Relaxed structures: Ba3Sr2Al5Sn

One point defect at a time was put into Ba3Sr2Al5Sn: Sn-on-Al antisite (4-fold site); Sr vacancy; Ba-on-Sr antisite. The perfect cell has 33 atoms. Its lattice was held, and the atoms relaxed.

A neutral Sn-on-Al antisite (4-fold site) in Ba3Sr2Al5Sn (P-6m2), 33-atom cell, relaxed in r2SCAN:
{"group": "Amm2", "cell": {"a": 11.082, "b": 17.926, "c": 10.349}, "sites": [["Al", "4c", 0.3212, 0, 0.9932], ["Al", "4e", 0.5, 0.0797, 0.4258], ["Al", "4e", 0.5, 0.0908, 0.9043], ["Al", "4e", 0.5, 0.1679, 0.6743], ["Al", "4e", 0.5, 0.2456, 0.9107], ["Al", "8f", 0.3185, 0.1678, 0.4995], ["Ba", "2a", 0, 0, 0.9995], ["Ba", "4c", 0.1974, 0, 0.3348], ["Ba", "4d", 0, 0.1677, 0.5011], ["Ba", "8f", 0.2, 0.1673, 0.8325], ["Sn", "2a", 0, 0, 0.666], ["Sn", "2b", 0.5, 0, 0.1852], ["Sn", "4d", 0, 0.1659, 0.168], ["Sr", "4c", 0.329, 0, 0.6668], ["Sr", "8f", 0.3296, 0.1663, 0.1658]]}

A neutral Sn-on-Al antisite (4-fold site) in Ba3Sr2Al5Sn (P-6m2), 33-atom cell, relaxed in PBEsol:
{"group": "Amm2", "cell": {"a": 10.876, "b": 17.72, "c": 10.23}, "sites": [["Al", "4c", 0.3148, 0, 0.9932], ["Al", "4e", 0.5, 0.0796, 0.425], ["Al", "4e", 0.5, 0.0897, 0.9056], ["Al", "4e", 0.5, 0.1679, 0.6744], ["Al", "4e", 0.5, 0.2454, 0.9111], ["Al", "8f", 0.3141, 0.1678, 0.4994], ["Ba", "2a", 0, 0, 0.9999], ["Ba", "4c", 0.1973, 0, 0.3349], ["Ba", "4d", 0, 0.1675, 0.5009], ["Ba", "8f", 0.1992, 0.1672, 0.8324], ["Sn", "2a", 0, 0, 0.6663], ["Sn", "2b", 0.5, 0, 0.183], ["Sn", "4d", 0, 0.1662, 0.168], ["Sr", "4c", 0.3279, 0, 0.6669], ["Sr", "8f", 0.3283, 0.1663, 0.1659]]}

A neutral Sr vacancy in Ba3Sr2Al5Sn (P-6m2), 33-atom cell, relaxed in r2SCAN:
{"group": "P31m", "cell": {"a": 10.349, "c": 11.082}, "sites": [["Al", "3c", 0, 0.4856, 0.5016], ["Al", "3c", 0, 0.6603, 0.3273], ["Al", "3c", 0, 0.6643, 0.6785], ["Al", "6d", 0.1613, 0.3405, 0.5022], ["Ba", "3c", 0, 0.2795, 0.2094], ["Ba", "3c", 0, 0.3216, 0.8048], ["Ba", "3c", 0, 0.6566, 0.0025], ["Sn", "1a", 0, 0, 0.9717], ["Sn", "2b", "1/3", "2/3", 0.9974], ["Sr", "1a", 0, 0, 0.6268], ["Sr", "2b", "1/3", "2/3", 0.3221], ["Sr", "2b", "1/3", "2/3", 0.6739]]}

A neutral Sr vacancy in Ba3Sr2Al5Sn (P-6m2), 33-atom cell, relaxed in PBEsol:
{"group": "P31m", "cell": {"a": 10.23, "c": 10.876}, "sites": [["Al", "3c", 0, 0.4856, 0.5022], ["Al", "3c", 0, 0.658, 0.3214], ["Al", "3c", 0, 0.6644, 0.6843], ["Al", "6d", 0.1619, 0.3387, 0.5017], ["Ba", "3c", 0, 0.281, 0.2086], ["Ba", "3c", 0, 0.3244, 0.8042], ["Ba", "3c", 0, 0.6579, 0.0025], ["Sn", "1a", 0, 0, 0.9688], ["Sn", "2b", "1/3", "2/3", 0.9977], ["Sr", "1a", 0, 0, 0.6332], ["Sr", "2b", "1/3", "2/3", 0.3226], ["Sr", "2b", "1/3", "2/3", 0.6738]]}

A neutral Ba-on-Sr antisite in Ba3Sr2Al5Sn (P-6m2), 33-atom cell, relaxed in r2SCAN:
{"group": "P31m", "cell": {"a": 10.349, "c": 11.082}, "sites": [["Al", "3c", 0, 0.4881, 0.5011], ["Al", "3c", 0, 0.6639, 0.3228], ["Al", "3c", 0, 0.6656, 0.6789], ["Al", "6d", 0.1572, 0.3349, 0.5008], ["Ba", "1a", 0, 0, 0.3201], ["Ba", "3c", 0, 0.3298, 0.8023], ["Ba", "3c", 0, 0.3323, 0.2002], ["Ba", "3c", 0, 0.6653, 0.9994], ["Sn", "1a", 0, 0, 0.9874], ["Sn", "2b", "1/3", "2/3", 0.0025], ["Sr", "1a", 0, 0, 0.6635], ["Sr", "2b", "1/3", "2/3", 0.3319], ["Sr", "2b", "1/3", "2/3", 0.6707]]}

A neutral Ba-on-Sr antisite in Ba3Sr2Al5Sn (P-6m2), 33-atom cell, relaxed in PBEsol:
{"group": "P31m", "cell": {"a": 10.23, "c": 10.876}, "sites": [["Al", "3c", 0, 0.4886, 0.5012], ["Al", "3c", 0, 0.6638, 0.3176], ["Al", "3c", 0, 0.666, 0.6838], ["Al", "6d", 0.1577, 0.3347, 0.5006], ["Ba", "1a", 0, 0, 0.3206], ["Ba", "3c", 0, 0.3299, 0.8028], ["Ba", "3c", 0, 0.3302, 0.2001], ["Ba", "3c", 0, 0.6649, 0.9996], ["Sn", "1a", 0, 0, 0.9885], ["Sn", "2b", "1/3", "2/3", 0.002], ["Sr", "1a", 0, 0, 0.665], ["Sr", "2b", "1/3", "2/3", 0.3301], ["Sr", "2b", "1/3", "2/3", 0.6715]]}
